Relaxed structures: NaIn3

One point defect at a time was put into NaIn3: In vacancy; O interstitial. The perfect cell has 32 atoms. Its lattice was held, and the atoms relaxed.

NaIn3 (Pm-3m), relaxed in r2SCAN:
{"group": "Pm-3m", "cell": {"a": 4.65}, "sites": [["In", "3c", 0, 0.5, 0.5], ["Na", "1a", 0, 0, 0]]}

NaIn3 (Pm-3m), relaxed in r2SCAN+D3(BJ)-ATM:
{"group": "Pm-3m", "cell": {"a": 4.616}, "sites": [["In", "3c", 0, 0.5, 0.5], ["Na", "1a", 0, 0, 0]]}

A neutral In vacancy in NaIn3 (Pm-3m), 32-atom cell, relaxed in r2SCAN:
{"group": "P4/mmm", "cell": {"a": 9.299, "c": 9.299}, "sites": [["In", "1b", 0, 0, 0.5], ["In", "1c", 0.5, 0.5, 0], ["In", "1d", 0.5, 0.5, 0.5], ["In", "2e", 0, 0.5, 0.5], ["In", "2f", 0, 0.5, 0], ["In", "8s", 0, 0.2515, 0.2586], ["In", "8t", 0.2501, 0.5, 0.2447], ["Na", "4j", 0.2349, 0.2349, 0], ["Na", "4k", 0.2539, 0.2539, 0.5]]}

A neutral In vacancy in NaIn3 (Pm-3m), 32-atom cell, relaxed in PBEsol:
{"group": "P4/mmm", "cell": {"a": 9.246, "c": 9.246}, "sites": [["In", "1b", 0, 0, 0.5], ["In", "1c", 0.5, 0.5, 0], ["In", "1d", 0.5, 0.5, 0.5], ["In", "2e", 0, 0.5, 0.5], ["In", "2f", 0, 0.5, 0], ["In", "8s", 0, 0.251, 0.2584], ["In", "8t", 0.2495, 0.5, 0.2439], ["Na", "4j", 0.2337, 0.2337, 0], ["Na", "4k", 0.254, 0.254, 0.5]]}

A neutral In vacancy in NaIn3 (Pm-3m), 32-atom cell, relaxed in r2SCAN+D3(BJ)-ATM:
{"group": "P4/mmm", "cell": {"a": 9.232, "c": 9.232}, "sites": [["In", "1b", 0, 0, 0.5], ["In", "1c", 0.5, 0.5, 0], ["In", "1d", 0.5, 0.5, 0.5], ["In", "2e", 0, 0.5, 0.5], ["In", "2f", 0, 0.5, 0], ["In", "8s", 0, 0.25, 0.2568], ["In", "8t", 0.2499, 0.5, 0.2457], ["Na", "4j", 0.236, 0.236, 0], ["Na", "4k", 0.2532, 0.2532, 0.5]]}

A neutral O interstitial in NaIn3 (Pm-3m), 32-atom cell, relaxed in r2SCAN:
{"group": "P4/mmm", "cell": {"a": 9.299, "c": 9.299}, "sites": [["In", "4l", 0, 0.2477, 0], ["In", "4m", 0, 0.2547, 0.5], ["In", "4n", 0.2479, 0.5, 0], ["In", "4o", 0.2562, 0.5, 0.5], ["In", "8r", 0.2505, 0.2505, 0.2489], ["Na", "2g", 0, 0, 0.2537], ["Na", "2h", 0.5, 0.5, 0.2446], ["Na", "4i", 0, 0.5, 0.2507], ["O", "1b", 0, 0, 0.5]]}

A neutral O interstitial in NaIn3 (Pm-3m), 32-atom cell, relaxed in PBEsol:
{"group": "P4/mmm", "cell": {"a": 9.246, "c": 9.246}, "sites": [["In", "4l", 0, 0.248, 0], ["In", "4m", 0, 0.2558, 0.5], ["In", "4n", 0.2477, 0.5, 0], ["In", "4o", 0.255, 0.5, 0.5], ["In", "8r", 0.2505, 0.2505, 0.2492], ["Na", "2g", 0, 0, 0.2528], ["Na", "2h", 0.5, 0.5, 0.2454], ["Na", "4i", 0, 0.5, 0.2501], ["O", "1b", 0, 0, 0.5]]}

A neutral O interstitial in NaIn3 (Pm-3m), 32-atom cell, relaxed in r2SCAN+D3(BJ)-ATM:
{"group": "P4/mmm", "cell": {"a": 9.232, "c": 9.232}, "sites": [["In", "4l", 0, 0.2479, 0], ["In", "4m", 0, 0.2557, 0.5], ["In", "4n", 0.2484, 0.5, 0], ["In", "4o", 0.2557, 0.5, 0.5], ["In", "8r", 0.2504, 0.2504, 0.249], ["Na", "2g", 0, 0, 0.2531], ["Na", "2h", 0.5, 0.5, 0.2453], ["Na", "4i", 0, 0.5, 0.2501], ["O", "1b", 0, 0, 0.5]]}
